Monoclinic NaLi5Mn3F18 from first principles

The starting structure is that of Li2FeF6 (C2), with Fe replaced by Mn, and the Li on one of its sites replaced by Na.

Method
VASP relaxed the atoms and the lattice in PBE+U, with PBE PAW potentials (Li_sv, F, Na_pv, Mn_pv), a 520 eV cutoff, Gaussian smearing of 0.05 eV, U = 3.9 eV on Mn d and 3×3×5 k-points along the computed cell's own vectors. r2SCAN was run once at that geometry, with no U, from the same starting spins. The spins are collinear and spin–orbit coupling is left out, so no moment has an orbital part. An atom's moment is the part within a sphere round it, so the atoms' moments needn't add up to the cell's. In a test, such moments on V to Ni lay typically 0.2 to 0.4 μB from measured ordered moments. In a test, a search of spin orders like the one below ended with antiparallel spins for three in four known antiferromagnets, and with parallel ones for seven in eight ferromagnets.

Computing times, on virtual CPUs of a shared Intel Xeon server
Method | k-points | Work | Runs | Total CPU time
PBE+U (VASP) | 3×3×5 | 1 cell of 27 atoms, relaxed | 4 | 2.4 h
r2SCAN (VASP) | 3×3×5 | 1 cell of 27 atoms, fixed geometry | 1 | 70 min
A total includes any relaxation, mostly from another method's geometry, and further runs for band edges, spin states, other properties or references, whose cells and meshes can differ.

The PBE+U formation energy is against the pure elements, each relaxed by the same method but with no U on Mn. It includes the fitted corrections of Wang et al. (2021) that the Materials Project uses: −0.462 eV for each F and −1.668 eV for each Mn. In a test on known compounds, such values lay typically 0.05 eV per atom from measured enthalpies, and over 0.18 in one case of ten. It doesn't show whether the crystal is stable against other compounds.

Results
Property | Method and value
Net spin moment of the 27-atom cell | PBE+U gives 9.00 μB, r2SCAN gives 9.00 μB
Formation energy | PBE+U gives −2.876 eV/atom
Volume | PBE+U gives 11.55 Å³ per atom

In PBE+U the state given has parallel spins, and a gap at the computed k-points. Its spins started with sizes of 5 μB on Mn. The crystal was first relaxed from a start with parallel spins, and two other patterns of signs were then tried at that geometry. The first state is the one given. The nearest other had antiparallel spins that don't cancel, with a net moment of 3.00 μB for this cell, and lay within 1 meV per atom of Mn of it, above or below. So small a difference leaves the true order open. The relaxation kept the symmetry of the atoms and their starting spins. Any distortions of under 0.02 Å were then averaged out.

Structure
The crystal is monoclinic (C2). Its 27-atom cell in JSON:
{"lattice_angstrom": [[7.4741, -4.334, -0.0407], [7.4741, 4.334, -0.0407], [-0.076, 0.0, 4.8151]], "species": ["Li", "Li", "Li", "Li", "Li", "F", "F", "F", "F", "F", "F", "F", "F", "F", "F", "F", "F", "F", "F", "F", "F", "F", "F", "Na", "Mn", "Mn", "Mn"], "fractional": [[0.0086, 0.6075, 0.0186], [0.9997, 0.2974, 0.5238], [0.3925, 0.9914, 0.9814], [0.7026, 0.0003, 0.4762], [0.6282, 0.3718, 0.0], [0.0687, 0.7901, 0.1536], [0.2236, 0.5232, 0.7071], [0.1289, 0.4046, 0.2708], [0.4137, 0.4433, 0.2584], [0.0734, 0.0824, 0.2991], [0.2497, 0.2122, 0.7017], [0.2099, 0.9313, 0.8464], [0.4506, 0.121, 0.2631], [0.5432, 0.2375, 0.6882], [0.4768, 0.7764, 0.2929], [0.5954, 0.8711, 0.7292], [0.7693, 0.1039, 0.166], [0.5567, 0.5863, 0.7416], [0.7878, 0.7503, 0.2983], [0.9176, 0.9266, 0.7009], [0.7625, 0.4568, 0.3118], [0.879, 0.5494, 0.7369], [0.8961, 0.2307, 0.834], [0.267, 0.733, 0.5], [0.3356, 0.3249, 0.4818], [0.9877, 0.0123, 0.0], [0.6751, 0.6644, 0.5182]]}

Spin moments in μB, in the same order of atoms:
PBE+U: 0.00 0.00 0.00 0.00 0.00 0.00 0.00 0.00 0.00 0.00 −0.01 0.00 0.00 0.00 0.00 0.00 0.00 0.00 −0.01 0.00 0.00 0.00 0.00 0.00 2.97 2.96 2.97
r2SCAN: 0.00 0.00 0.00 0.00 0.00 0.02 0.02 0.02 0.02 0.02 0.02 0.02 0.02 0.02 0.02 0.02 0.02 0.02 0.02 0.02 0.02 0.02 0.02 0.00 2.82 2.82 2.82